Relaxed structures: ZrGeO4

Hydrostatic pressure was applied to ZrGeO4. The atoms and the lattice relaxed at each pressure.

ZrGeO4 (P-4m2), at 3 GPa, relaxed in PBEsol (VASP):
{"group": "P-4m2", "cell": {"a": 3.42, "c": 5.318}, "sites": [["Ge", "1c", 0.5, 0.5, 0.5], ["O", "2g", 0, 0.5, 0.3386], ["O", "2g", 0, 0.5, 0.8128], ["Zr", "1a", 0, 0, 0]]}

ZrGeO4 (P-4m2), at 6 GPa, relaxed in PBEsol (VASP):
{"group": "P-4m2", "cell": {"a": 3.408, "c": 5.274}, "sites": [["Ge", "1c", 0.5, 0.5, 0.5], ["O", "2g", 0, 0.5, 0.3369], ["O", "2g", 0, 0.5, 0.8105], ["Zr", "1a", 0, 0, 0]]}

ZrGeO4 (P-4m2), at 12 GPa, relaxed in PBEsol (VASP):
{"group": "P-4m2", "cell": {"a": 3.384, "c": 5.199}, "sites": [["Ge", "1c", 0.5, 0.5, 0.5], ["O", "2g", 0, 0.5, 0.3341], ["O", "2g", 0, 0.5, 0.8065], ["Zr", "1a", 0, 0, 0]]}
